Relaxed structures: Y2Pd9Te

In Y2Pd9Te, one Pd atom in 36 (site 2 of 4) was replaced by Fe, In or Pt. All runs used one cell of 48 atoms, in which the atoms and the lattice relaxed.

Y2Pd9Te (P4/mmm), relaxed in r2SCAN:
{"group": "P4/mmm", "cell": {"a": 4.082, "c": 12.234}, "sites": [["Pd", "1c", 0.5, 0.5, 0], ["Pd", "2e", 0, 0.5, 0.5], ["Pd", "2h", 0.5, 0.5, 0.3295], ["Pd", "4i", 0, 0.5, 0.1627], ["Te", "1a", 0, 0, 0], ["Y", "2g", 0, 0, 0.3341]]}

Y2Pd9Te (P4/mmm), relaxed in PBEsol:
{"group": "P4/mmm", "cell": {"a": 4.046, "c": 12.096}, "sites": [["Pd", "1c", 0.5, 0.5, 0], ["Pd", "2e", 0, 0.5, 0.5], ["Pd", "2h", 0.5, 0.5, 0.3286], ["Pd", "4i", 0, 0.5, 0.1617], ["Te", "1a", 0, 0, 0], ["Y", "2g", 0, 0, 0.3347]]}

Fe substituting for Pd (site 2 of 4) in Y2Pd9Te (P4/mmm), 1 in 36, spin-polarized, relaxed in r2SCAN:
{"group": "Immm", "cell": {"a": 8.079, "b": 8.207, "c": 24.616}, "sites": [["Fe", "2a", 0, 0, 0], ["Pd", "2b", 0, 0.5, 0.5], ["Pd", "2c", 0, 0, 0.5], ["Pd", "2d", 0, 0.5, 0], ["Pd", "4i", 0, 0, 0.1673], ["Pd", "4i", 0, 0, 0.333], ["Pd", "4j", 0, 0.5, 0.1702], ["Pd", "4j", 0, 0.5, 0.3339], ["Pd", "8m", 0.2386, 0, 0.0832], ["Pd", "8m", 0.2467, 0, 0.4155], ["Pd", "8m", 0.249, 0, 0.2495], ["Pd", "8n", 0.2405, 0.2477, 0], ["Pd", "16o", 0.2471, 0.251, 0.3318], ["Te", "8l", 0, 0.2479, 0.2503], ["Y", "8l", 0, 0.2527, 0.4177], ["Y", "8l", 0, 0.2605, 0.0864]]}

Fe substituting for Pd (site 2 of 4) in Y2Pd9Te (P4/mmm), 1 in 36, spin-polarized, relaxed in PBEsol:
{"group": "Immm", "cell": {"a": 8.034, "b": 8.102, "c": 24.326}, "sites": [["Fe", "2d", 0, 0.5, 0], ["Pd", "2a", 0, 0, 0], ["Pd", "2b", 0, 0.5, 0.5], ["Pd", "2c", 0, 0, 0.5], ["Pd", "4i", 0, 0, 0.17], ["Pd", "4i", 0, 0, 0.3325], ["Pd", "4j", 0, 0.5, 0.1679], ["Pd", "4j", 0, 0.5, 0.3324], ["Pd", "8m", 0.2425, 0.5, 0.084], ["Pd", "8m", 0.2481, 0.5, 0.4153], ["Pd", "8m", 0.2486, 0.5, 0.2498], ["Pd", "8n", 0.2423, 0.2536, 0], ["Pd", "16o", 0.2481, 0.2493, 0.3315], ["Te", "8l", 0, 0.2511, 0.2502], ["Y", "8l", 0, 0.2435, 0.0851], ["Y", "8l", 0, 0.2485, 0.4175]]}

In substituting for Pd (site 2 of 4) in Y2Pd9Te (P4/mmm), 1 in 36, relaxed in r2SCAN:
{"group": "Immm", "cell": {"a": 8.081, "b": 8.229, "c": 24.718}, "sites": [["In", "2d", 0, 0.5, 0], ["Pd", "2a", 0, 0, 0], ["Pd", "2b", 0, 0.5, 0.5], ["Pd", "2c", 0, 0, 0.5], ["Pd", "4i", 0, 0, 0.1714], ["Pd", "4i", 0, 0, 0.3341], ["Pd", "4j", 0, 0.5, 0.1674], ["Pd", "4j", 0, 0.5, 0.333], ["Pd", "8m", 0.2424, 0.5, 0.0849], ["Pd", "8m", 0.2458, 0.5, 0.4154], ["Pd", "8m", 0.2488, 0.5, 0.2492], ["Pd", "8n", 0.2427, 0.2483, 0], ["Pd", "16o", 0.2465, 0.2495, 0.3316], ["Te", "8l", 0, 0.253, 0.25], ["Y", "8l", 0, 0.235, 0.0884], ["Y", "8l", 0, 0.2476, 0.4175]]}

In substituting for Pd (site 2 of 4) in Y2Pd9Te (P4/mmm), 1 in 36, relaxed in PBEsol:
{"group": "Immm", "cell": {"a": 8.014, "b": 8.151, "c": 24.452}, "sites": [["In", "2a", 0, 0, 0], ["Pd", "2b", 0, 0.5, 0.5], ["Pd", "2c", 0, 0, 0.5], ["Pd", "2d", 0, 0.5, 0], ["Pd", "4i", 0, 0, 0.1678], ["Pd", "4i", 0, 0, 0.3325], ["Pd", "4j", 0, 0.5, 0.1714], ["Pd", "4j", 0, 0.5, 0.3333], ["Pd", "8m", 0.2432, 0, 0.0853], ["Pd", "8m", 0.246, 0, 0.4151], ["Pd", "8m", 0.2488, 0, 0.2493], ["Pd", "8n", 0.2435, 0.2518, 0], ["Pd", "16o", 0.2469, 0.2504, 0.3312], ["Te", "8l", 0, 0.2472, 0.2501], ["Y", "8l", 0, 0.2523, 0.4175], ["Y", "8l", 0, 0.2646, 0.0879]]}

Pt substituting for Pd (site 2 of 4) in Y2Pd9Te (P4/mmm), 1 in 36, relaxed in r2SCAN:
{"group": "Immm", "cell": {"a": 8.166, "b": 8.168, "c": 24.456}, "sites": [["Pd", "2b", 0, 0.5, 0.5], ["Pd", "2c", 0, 0, 0.5], ["Pd", "2d", 0, 0.5, 0], ["Pd", "4i", 0, 0, 0.1697], ["Pd", "4i", 0, 0, 0.3307], ["Pd", "4j", 0, 0.5, 0.1682], ["Pd", "4j", 0, 0.5, 0.3324], ["Pd", "8m", 0.2473, 0.5, 0.2501], ["Pd", "8m", 0.2497, 0, 0.4147], ["Pd", "8m", 0.2498, 0, 0.0852], ["Pd", "8n", 0.2497, 0.2499, 0.5], ["Pd", "16o", 0.2498, 0.25, 0.3313], ["Pt", "2a", 0, 0, 0], ["Te", "8l", 0, 0.2506, 0.2498], ["Y", "8l", 0, 0.2495, 0.0829], ["Y", "8l", 0, 0.2496, 0.4171]]}

Pt substituting for Pd (site 2 of 4) in Y2Pd9Te (P4/mmm), 1 in 36, relaxed in PBEsol:
{"group": "Immm", "cell": {"a": 8.09, "b": 8.094, "c": 24.198}, "sites": [["Pd", "2a", 0, 0, 0], ["Pd", "2b", 0, 0.5, 0.5], ["Pd", "2c", 0, 0, 0.5], ["Pd", "4i", 0, 0, 0.1688], ["Pd", "4i", 0, 0, 0.3318], ["Pd", "4j", 0, 0.5, 0.17], ["Pd", "4j", 0, 0.5, 0.3302], ["Pd", "8m", 0.2474, 0, 0.2501], ["Pd", "8m", 0.2496, 0.5, 0.4142], ["Pd", "8m", 0.2496, 0.5, 0.0857], ["Pd", "8n", 0.25, 0.25, 0.5], ["Pd", "16o", 0.2497, 0.25, 0.3308], ["Pt", "2d", 0, 0.5, 0], ["Te", "8l", 0, 0.2495, 0.2499], ["Y", "8l", 0, 0.2501, 0.0828], ["Y", "8l", 0, 0.2503, 0.4173]]}
